Crystal record: Hf4TiN5 (C2/m)

The starting structure is that of HfN (Fm-3m), with 1/5 of the Hf replaced by Ti in one ordered arrangement.

How was it computed?
VASP relaxed the cell in PBEsol, with PBE PAW potentials (N, Ti_sv, Hf_pv), a 520 eV cutoff, Gaussian smearing of 0.1 eV. A copy was also relaxed with the machine-learned potential PET-OMAD-S.

Computing times, on virtual CPUs of a shared server
Method | k-points | One run
PBEsol (VASP) | 10×10×10 | 3.7 min on 6 CPUs
SCAN (VASP) | 10×10×10 | 5.1 min on 16 CPUs
PET-OMAD-S | n/a | under 1 s on 1 CPU
One run is the wall time to compute the 10-atom cell from scratch, at fixed geometry with those k-points, plus any analysis of its bands, orbitals and charges, which differs between methods.

The density of states is a broadened average over interpolated bands, and can be 20% or more from the value at the Fermi level itself. The k-mesh alone can make changes of about 3% in the density of states, so its trend here is hardly resolved.

Where are the atoms?
The crystal is monoclinic (C2/m). Its primitive cell in POSCAR format:
Hf4TiN5
1.0
-3.143 0 0
-1.5715 2.5655 -4.541
1.5715 -5.1311 -4.541
N Ti Hf
5 1 4
Direct
0.4019 0.3987 0.2025
0.8032 0.7951 0.4015
0.1968 0.2049 0.5985
0.5981 0.6013 0.7975
0 0 0
0.5 0.5 0.5
0.2953 0.3027 0.8933
0.7047 0.6973 0.1067
0.1006 0.1032 0.3044
0.8994 0.8968 0.6956

What does the calculation predict?
Property | PBEsol | PET-OMAD-S
Formation energy (eV/atom) | −1.964 | −1.930
Volume per atom (Å³) | 10.98 | 11.01
Bulk modulus (GPa) | n/a | 238
Density of states at E_F (states/eV per atom) | 0.35 | n/a

It has no band gap in PBEsol, and the states at the Fermi level are mainly Hf d and Ti d.

What is known of its stability?
At 0 K, PET-OMAD-S finds no imaginary vibration in a supercell of 80 atoms.